Relaxed structures: TaNbMoAl9

One point defect at a time was put into TaNbMoAl9: Ta-on-Al antisite (next to 8 Al, 3 Mo and 1 Ta); Al vacancy (next to 8 Al, 2 Nb and 2 Ta). The perfect cell has 36 atoms. Its lattice was held, and the atoms relaxed.

A neutral Ta-on-Al antisite (next to 8 Al, 3 Mo and 1 Ta) in TaNbMoAl9 (Cm), 36-atom cell, spin-polarized, relaxed in r2SCAN:
36
Lattice="-4.6287 5.8105 0.0177 4.6287 5.8105 -0.0177 -4.6533 0 -10.3148" pbc="T T T"
Mo -9.255 5.81 -10.261
Al -1.945 3.817 -9.453
Al -6.572 5.81 -9.464
Al -1.945 7.804 -9.453
Al -3.945 5.81 -8.715
Al -3.882 1.921 -8.611
Al -3.882 9.7 -8.611
Al -5.797 3.87 -7.755
Al -1.23 5.81 -7.783
Al -5.797 7.751 -7.755
Nb -3.13 3.878 -6.898
Nb 1.512 5.81 -6.916
Nb -3.13 7.743 -6.898
Al -0.424 3.882 -6.035
Al -5.049 5.81 -6.03
Al -0.424 7.739 -6.035
Al -2.346 1.953 -5.169
Al -2.343 5.81 -5.16
Al -2.346 9.668 -5.169
Al -4.258 3.872 -4.276
Al 0.348 5.81 -4.265
Al -4.258 7.749 -4.276
Ta -1.552 3.882 -3.429
Ta 3.042 5.81 -3.433
Ta -1.552 7.739 -3.429
Al 1.141 3.836 -2.573
Al -3.449 5.81 -2.558
Al 1.141 7.785 -2.573
Al -0.778 1.914 -1.685
Al -0.778 9.707 -1.685
Al -0.671 5.81 -1.615
Al -2.651 3.893 -0.852
Al -2.651 7.728 -0.852
Ta 1.955 5.81 -0.84
Mo 0.047 3.741 -0.006
Mo 0.047 7.88 -0.006

A neutral Ta-on-Al antisite (next to 8 Al, 3 Mo and 1 Ta) in TaNbMoAl9 (Cm), 36-atom cell, spin-polarized, relaxed in PBEsol:
36
Lattice="-4.6284 5.7863 0.0185 4.6284 5.7863 -0.0185 -4.6513 0 -10.3074" pbc="T T T"
Mo -9.254 5.786 -10.248
Al -6.57 5.786 -9.455
Al -1.94 3.805 -9.449
Al -1.94 7.768 -9.449
Al -3.938 5.786 -8.708
Al -3.877 1.913 -8.607
Al -3.877 9.66 -8.607
Al -1.227 5.786 -7.772
Al -5.794 3.854 -7.748
Al -5.794 7.719 -7.748
Nb -3.128 3.863 -6.894
Nb 1.514 5.786 -6.914
Nb -3.128 7.709 -6.894
Al -0.422 3.864 -6.033
Al -5.047 5.786 -6.025
Al -0.422 7.708 -6.033
Al -2.347 1.944 -5.166
Al -2.345 5.786 -5.156
Al -2.347 9.629 -5.166
Al -4.26 3.855 -4.273
Al 0.346 5.786 -4.269
Al -4.26 7.717 -4.273
Ta -1.552 3.866 -3.427
Ta 3.036 5.786 -3.43
Ta -1.552 7.707 -3.427
Al 1.142 3.822 -2.569
Al -3.452 5.786 -2.557
Al 1.142 7.75 -2.569
Al -0.78 1.902 -1.679
Al -0.78 9.671 -1.679
Al -0.672 5.786 -1.615
Al -2.653 3.88 -0.851
Al -2.653 7.693 -0.851
Ta 1.955 5.786 -0.841
Mo 0.054 3.73 -0.008
Mo 0.054 7.842 -0.008

A neutral Al vacancy (next to 8 Al, 2 Nb and 2 Ta) in TaNbMoAl9 (Cm), 36-atom cell, spin-polarized, relaxed in r2SCAN:
35
Lattice="-4.6287 5.8105 0.0177 4.6287 5.8105 -0.0177 -4.6533 0 -10.3148" pbc="T T T"
Mo -4.648 3.896 -10.313
Mo -9.277 5.81 -10.296
Mo -4.648 7.725 -10.313
Al -1.981 3.88 -9.454
Al -1.981 7.741 -9.454
Al -6.607 5.81 -9.44
Al -3.94 1.936 -8.597
Al -3.909 5.81 -8.569
Al -3.94 9.685 -8.597
Al -5.821 3.877 -7.733
Al -1.235 5.81 -7.683
Al -5.821 7.744 -7.733
Nb -3.124 3.839 -6.933
Nb 1.502 5.81 -6.914
Nb -3.124 7.782 -6.933
Al -0.457 3.889 -6
Al -4.973 5.81 -5.998
Al -0.457 7.732 -6
Al -2.325 1.957 -5.165
Al -2.325 9.664 -5.165
Al -4.202 3.886 -4.307
Al 0.312 5.81 -4.31
Al -4.202 7.735 -4.307
Ta -1.531 3.84 -3.385
Ta -6.158 5.81 -3.406
Ta -1.531 7.781 -3.385
Al 1.168 3.878 -2.586
Al -3.417 5.81 -2.641
Al 1.168 7.743 -2.586
Al -0.715 1.935 -1.71
Al -0.748 5.81 -1.735
Al -0.715 9.686 -1.71
Al -2.667 3.88 -0.863
Al 1.959 5.81 -0.876
Al -2.667 7.741 -0.863

A neutral Al vacancy (next to 8 Al, 2 Nb and 2 Ta) in TaNbMoAl9 (Cm), 36-atom cell, spin-polarized, relaxed in PBEsol:
35
Lattice="-4.6284 5.7863 0.0185 4.6284 5.7863 -0.0185 -4.6513 0 -10.3074" pbc="T T T"
Mo -4.646 3.88 -10.305
Mo -9.274 5.786 -10.287
Mo -4.646 7.692 -10.305
Al -1.978 3.864 -9.447
Al -6.605 5.786 -9.432
Al -1.978 7.708 -9.447
Al -3.936 1.927 -8.594
Al -3.906 5.786 -8.568
Al -3.936 9.646 -8.594
Al -5.82 3.861 -7.725
Al -1.239 5.786 -7.671
Al -5.82 7.711 -7.725
Nb -3.123 3.824 -6.927
Nb 1.502 5.786 -6.909
Nb -3.123 7.748 -6.927
Al -0.46 3.876 -5.995
Al -4.965 5.786 -5.995
Al -0.46 7.697 -5.995
Al -2.326 1.946 -5.162
Al -2.326 9.627 -5.162
Al -4.198 3.873 -4.308
Al 0.307 5.786 -4.309
Al -4.198 7.7 -4.308
Ta -1.53 3.826 -3.385
Ta -6.157 5.786 -3.404
Ta -1.53 7.746 -3.385
Al 1.169 3.862 -2.585
Al -3.413 5.786 -2.643
Al 1.169 7.711 -2.585
Al -0.716 1.926 -1.705
Al -0.747 5.786 -1.727
Al -0.716 9.646 -1.705
Al -2.667 3.864 -0.861
Al 1.96 5.786 -0.874
Al -2.667 7.708 -0.861
